Relaxed structures: Cd2HgS2Se

In Cd2HgS2Se, every Cd atom was replaced by Mg or Zn. Each began in the structure of Cd2HgS2Se, and the atoms and the lattice relaxed within its symmetry.

Cd2HgS2Se (Cm), relaxed in PBE (VASP):
{"group": "Cm", "cell": {"a": 14.177, "b": 4.279, "c": 6.039, "beta": 115.19}, "sites": [["Cd", "2a", 0.1668, 0.5, 0.6524], ["Cd", "2a", 0.3383, 0, 0.3464], ["Hg", "2a", 0.495, 0.5, 0.0011], ["S", "2a", 0.3332, 0.5, 0.5802], ["S", "2a", 0.4988, 0, 0.2519], ["Se", "2a", 0.1679, 0, 0.918]]}

Cd2HgS2Se (Cm), relaxed in PBEsol+D3(BJ) (SIESTA):
{"group": "Cm", "cell": {"a": 13.699, "b": 4.157, "c": 5.816, "beta": 115.03}, "sites": [["Cd", "2a", 0.1688, 0.5, 0.6837], ["Cd", "2a", 0.3389, 0, 0.333], ["Hg", "2a", 0.4924, 0.5, 0.9806], ["S", "2a", 0.334, 0.5, 0.0901], ["S", "2a", 0.4999, 0, 0.7484], ["Se", "2a", 0.1661, 0, 0.4143]]}

Mg2HgS2Se (Cm), relaxed in PBE (VASP):
{"group": "Cm", "cell": {"a": 13.771, "b": 4.182, "c": 5.86, "beta": 115.07}, "sites": [["Hg", "2a", 0.4955, 0.5, 0.9996], ["Mg", "2a", 0.1674, 0.5, 0.652], ["Mg", "2a", 0.3376, 0, 0.3494], ["S", "2a", 0.3281, 0.5, 0.5668], ["S", "2a", 0.4984, 0, 0.2674], ["Se", "2a", 0.173, 0, 0.9148]]}

Mg2HgS2Se (Cm), relaxed in r2SCAN (our DFT code):
{"group": "Cm", "cell": {"a": 13.657, "b": 4.147, "c": 5.813, "beta": 115.05}, "sites": [["Hg", "2a", 0.4953, 0.5, 0.9993], ["Mg", "2a", 0.1674, 0.5, 0.6527], ["Mg", "2a", 0.3375, 0, 0.3486], ["S", "2a", 0.3286, 0.5, 0.568], ["S", "2a", 0.4986, 0, 0.2662], ["Se", "2a", 0.1726, 0, 0.9152]]}

Zn2HgS2Se (Cm), relaxed in PBE (VASP):
{"group": "Cm", "cell": {"a": 13.359, "b": 4.028, "c": 5.756, "beta": 115.2}, "sites": [["Hg", "2a", 0.4952, 0.5, 0.9969], ["S", "2a", 0.3237, 0.5, 0.5566], ["S", "2a", 0.4991, 0, 0.2847], ["Se", "2a", 0.1775, 0, 0.9126], ["Zn", "2a", 0.1685, 0.5, 0.6531], ["Zn", "2a", 0.336, 0, 0.346]]}

Zn2HgS2Se (Cm), relaxed in r2SCAN (our DFT code):
{"group": "Cm", "cell": {"a": 13.201, "b": 3.975, "c": 5.693, "beta": 115.18}, "sites": [["Hg", "2a", 0.4948, 0.5, 0.9957], ["S", "2a", 0.3235, 0.5, 0.5561], ["S", "2a", 0.4993, 0, 0.2856], ["Se", "2a", 0.1778, 0, 0.9131], ["Zn", "2a", 0.1686, 0.5, 0.6539], ["Zn", "2a", 0.3359, 0, 0.3457]]}

Zn2HgS2Se (Cm), relaxed in PBEsol+D3(BJ) (SIESTA):
{"group": "Cm", "cell": {"a": 12.968, "b": 3.91, "c": 5.58, "beta": 115.11}, "sites": [["Hg", "2a", 0.4917, 0.5, 0.9954], ["S", "2a", 0.0002, 0.5, 0.2838], ["S", "2a", 0.3244, 0.5, 0.555], ["Se", "2a", 0.1766, 0, 0.9151], ["Zn", "2a", 0.1697, 0.5, 0.653], ["Zn", "2a", 0.3375, 0, 0.3476]]}

Mg2HgS2Se (Cm), held on the lattice of Cd2HgS2Se, relaxed in LDA (our DFT code):
{"group": "Cm", "cell": {"a": 13.732, "b": 4.146, "c": 5.849, "beta": 115.18}, "sites": [["Hg", "2a", 0.4953, 0.5, 0.9999], ["Mg", "2a", 0.1671, 0.5, 0.6517], ["Mg", "2a", 0.3382, 0, 0.3484], ["S", "2a", 0.33, 0.5, 0.5725], ["S", "2a", 0.4985, 0, 0.2613], ["Se", "2a", 0.1709, 0, 0.9162]]}

Mg2HgS2Se (Cm), held on the lattice of Cd2HgS2Se, relaxed in PBE (VASP):
{"group": "Cm", "cell": {"a": 14.179, "b": 4.278, "c": 6.039, "beta": 115.17}, "sites": [["Hg", "2a", 0.4961, 0.5, 0.9997], ["Mg", "2a", 0.1673, 0.5, 0.6512], ["Mg", "2a", 0.3377, 0, 0.3485], ["S", "2a", 0.3282, 0.5, 0.5685], ["S", "2a", 0.4984, 0, 0.2674], ["Se", "2a", 0.1722, 0, 0.9147]]}

Mg2HgS2Se (Cm), held on the lattice of Cd2HgS2Se, relaxed in r2SCAN (our DFT code):
{"group": "Cm", "cell": {"a": 14.022, "b": 4.232, "c": 5.968, "beta": 115.15}, "sites": [["Hg", "2a", 0.4959, 0.5, 0.9994], ["Mg", "2a", 0.1672, 0.5, 0.6519], ["Mg", "2a", 0.3377, 0, 0.348], ["S", "2a", 0.3288, 0.5, 0.5698], ["S", "2a", 0.4985, 0, 0.2657], ["Se", "2a", 0.1719, 0, 0.9151]]}
